Monoclinic Ti2HfCN2 from first principles

This crystal was modelled from Ti2HfCN2 (Imm2; itself made from TiN by substitution) by rearranging the C and N atoms into a pattern of space group C2/c.

Structure relaxed by PBEsol in the program VASP. Relaxed separately: the machine-learned potential PET-MAD-S 1.6.

Computing times, on virtual CPUs of a shared server
Method | k-points | One run
PBEsol (VASP) | 6×7×7 | 2.6 min on 4 CPUs
PET-MAD-S 1.6 | n/a | under 1 s on 1 CPU
One run is the wall time to compute the 12-atom cell from scratch, at fixed geometry with those k-points, plus any analysis of its bands, orbitals and charges, which differs between methods.

The density of states is a broadened average over interpolated bands, and can be 20% or more from the value at the Fermi level itself. The formation energy's elemental references include diamond-cubic C.

Property | PBEsol | PET-MAD-S 1.6
Formation energy (eV/atom) | −1.641 | −1.706
Volume per atom (Å³) | 10.29 | 10.56
Bulk modulus (GPa) | n/a | 238
Density of states within 0.4 eV of E_F (states/eV per atom) | 0.33 | n/a

It has no band gap in PBEsol, and the states at the Fermi level are mainly Ti d.

At 0 K, PET-MAD-S 1.6 finds no imaginary vibration at the zone centre.

The crystal is monoclinic (C2/c). Its primitive cell in POSCAR format:
Ti2HfCN2
1.0
-3.0751 4.3474 0
-3.0814 -4.3519 0
1.5407 2.176 4.6121
C N Ti Hf
2 4 4 2
Direct
0.25 0.4238 0.3476
0.75 0.5765 0.653
0.75 0.9219 0.3437
0.25 0.7499 0.9998
0.75 0.2504 0.0007
0.25 0.0784 0.6569
0.5061 0.8258 0.6609
0.9939 0.335 0.6609
0.0061 0.6652 0.3397
0.4939 0.1745 0.3397
0 0.0001 0.0003
0.5 0.5001 0.0003